Relaxed structures: TaNbS2Se2

One point defect at a time was put into TaNbS2Se2: Se vacancy; Nb vacancy. The perfect cell has 24 atoms. Its lattice was held, and the atoms relaxed.

A neutral Se vacancy in TaNbS2Se2 (P-6m2), 24-atom cell, relaxed in PBE+D3(BJ) (VASP):
{"group": "P3m1", "cell": {"a": 6.728, "c": 12.256}, "sites": [["Nb", "1a", 0, 0, 0.9995], ["Nb", "3d", 0.007, 0.5035, 0], ["S", "1c", "2/3", "1/3", 0.1234], ["S", "1c", "2/3", "1/3", 0.8766], ["S", "3d", 0.1657, 0.3313, 0.1264], ["S", "3d", 0.166, 0.332, 0.8736], ["Se", "1a", 0, 0, 0.3922], ["Se", "3d", 0.5015, 0.0029, 0.3532], ["Se", "3d", 0.5022, 0.0043, 0.641], ["Ta", "1c", "2/3", "1/3", 0.4974], ["Ta", "3d", 0.1863, 0.3726, 0.4963]]}

A neutral Nb vacancy in TaNbS2Se2 (P-6m2), 24-atom cell, relaxed in PBE+D3(BJ) (VASP):
{"group": "P-6m2", "cell": {"a": 6.728, "c": 12.256}, "sites": [["Nb", "3j", 0.0136, 0.5068, 0], ["S", "2i", "2/3", "1/3", 0.1232], ["S", "6n", 0.1743, 0.3487, 0.1269], ["Se", "2g", 0, 0, 0.361], ["Se", "6n", 0.5003, 0.0005, 0.3605], ["Ta", "1f", "2/3", "1/3", 0.5], ["Ta", "3k", 0.1673, 0.3345, 0.5]]}
